Relaxed structures: HfZr2TiO8

One point defect at a time was put into HfZr2TiO8: O vacancy (site 4 of 4); Ti-on-Zr antisite (site 1 of 2). The perfect cell has 24 atoms. Its lattice was held, and the atoms relaxed.

HfZr2TiO8 (Cmm2), relaxed in PBE (VASP):
{"group": "Cmm2", "cell": {"a": 6.819, "b": 6.828, "c": 6.376}, "sites": [["Hf", "2a", 0, 0, 0.2547], ["O", "4d", 0.1935, 0, 0.0023], ["O", "4d", 0.2038, 0, 0.4978], ["O", "4e", 0, 0.3084, 0.2631], ["O", "4e", 0, 0.3104, 0.7365], ["Ti", "2b", 0, 0.5, 0.4998], ["Zr", "2a", 0, 0, 0.7448], ["Zr", "2b", 0, 0.5, 0.0012]]}

A neutral O vacancy (site 4 of 4) in HfZr2TiO8 (Cmm2), 24-atom cell, relaxed in PBE (VASP):
23
Lattice="6.8186 0 0 0 -6.828 0 -3.4093 3.414 -6.3756" pbc="T T T"
O -2.093 -3.414 -6.373
O -1.34 0 -6.332
Zr 3.419 -3.414 -4.768
O 0.078 -2.123 -4.68
O 3.359 -1.299 -4.705
Zr -0.012 0 -4.736
O 3.359 1.299 -4.705
O 0.078 2.123 -4.68
Ti 0.194 -3.414 -3.186
O 4.607 -3.414 -3.174
O -1.392 0 -3.173
O 1.396 0 -3.176
Ti 3.36 0 -3.188
O 3.359 -5.513 -1.669
O 0.076 -4.717 -1.695
O 0.076 -2.111 -1.695
O 3.359 -1.315 -1.669
Hf 3.393 -3.414 -1.594
Hf 0 0 -1.63
O 5.486 0 -0.073
Zr -0.007 -3.414 -0.014
O 4.715 -3.414 -0.043
Zr 3.421 0 0

A neutral Ti-on-Zr antisite (site 1 of 2) in HfZr2TiO8 (Cmm2), 24-atom cell, relaxed in PBE (VASP):
24
Lattice="6.8186 0 0 0 -6.828 0 -3.4093 3.414 -6.3756" pbc="T T T"
Ti -0.014 -3.297 -6.226
Zr 3.395 0.023 -6.25
O -0.014 -2.094 -4.857
Zr 3.395 -3.418 -4.769
Zr -0.014 0.085 -4.762
O -0.014 2.187 -4.813
O 3.395 -1.296 -4.66
O 3.395 1.331 -4.713
O 1.999 -3.429 -3.175
O 4.791 -3.429 -3.175
O -1.392 0.01 -3.177
O 1.363 0.01 -3.177
Ti -0.014 -3.465 -3.074
Ti 3.395 -0.081 -3.004
O -0.014 -4.723 -1.704
O -0.014 -2.12 -1.698
O 3.395 -1.323 -1.657
O 3.395 -5.567 -1.57
Hf 3.395 -3.454 -1.613
Hf -0.014 -0.033 -1.605
O 1.36 -6.809 -0.025
O 5.43 -6.809 -0.025
O 2.068 -3.403 -0.023
O 4.722 -3.403 -0.023
